Computed properties of ScPt2Cd (P4/mmm)

This crystal was built from ScPt2Ag (P4/mmm) by replacing Ag by Cd.

Structure relaxed by r2SCAN in the program VASP. Also run on that structure: RPA@r2SCAN (VASP). Relaxed separately: PBEsol (VASP) and the machine-learned potential PET-MAD-S 1.6.

Computing times, on virtual CPUs of a shared Intel Xeon server
Method | k-points | One run
r2SCAN (VASP) | 10×10×11 | 2.1 min on 1 CPU
PBEsol (VASP) | 10×10×11 | 52 s on 1 CPU
r2SCAN+SOC (VASP) | 10×10×11 | 3.4 min on 6 CPUs
r2SCAN-L (VASP) | 10×10×11 | 95 s on 1 CPU
RPA@r2SCAN (VASP) | n/a | 47 min on 16 CPUs
PET-MAD-S 1.6 | n/a | under 1 s on 1 CPU
One run is the wall time to compute the 4-atom cell from scratch, at fixed geometry with those k-points, plus any analysis of its bands, orbitals and charges, which differs between methods. The RPA's time for a cell covers about twenty starts of its program, on the primitive cell and several k-meshes, which count as one run.

The RPA's numerical error is about 5 meV per atom in a crystal with a clear gap and 15 in one without, or at times three times that, so it doesn't resolve smaller differences. The density of states is a broadened average over interpolated bands, and can be 20% or more from the value at the Fermi level itself.

The crystal is tetragonal (P4/mmm). Its primitive cell in POSCAR format:
ScPt2Cd
1.0
4.238 0 0
0 4.238 0
0 0 3.8291
Sc Cd Pt
1 1 2
Direct
0 0 0
0.5 0.5 0
0 0.5 0.5
0.5 0 0.5

Formation energy (eV/atom): r2SCAN gives −0.860, PBEsol gives −0.784, RPA@r2SCAN gives −0.829, PET-MAD-S 1.6 gives −0.910
Volume per atom (Å³): r2SCAN gives 17.19, PBEsol gives 16.76, PET-MAD-S 1.6 gives 17.19
Bulk modulus (GPa): r2SCAN gives 156, PBEsol gives 164, PET-MAD-S 1.6 gives 139
Density of states at E_F (states/eV per atom): r2SCAN gives 0.52, PBEsol gives 0.52
Shear modulus (GPa): r2SCAN gives 45, PBEsol gives 51, PET-MAD-S 1.6 gives 45
Debye temperature from elasticity (K): r2SCAN gives 239, PBEsol gives 255, PET-MAD-S 1.6 gives 240
Highest phonon at Γ (cm⁻¹): PBEsol gives 232, PET-MAD-S 1.6 gives 214

It has no band gap in r2SCAN, and the states at the Fermi level are mainly Pt d and Sc d.

At 0 K, PBEsol finds no imaginary vibration at the zone centre, though PET-MAD-S 1.6 finds it unstable, with imaginary vibration in a supercell of 32 atoms (down to 30i cm⁻¹).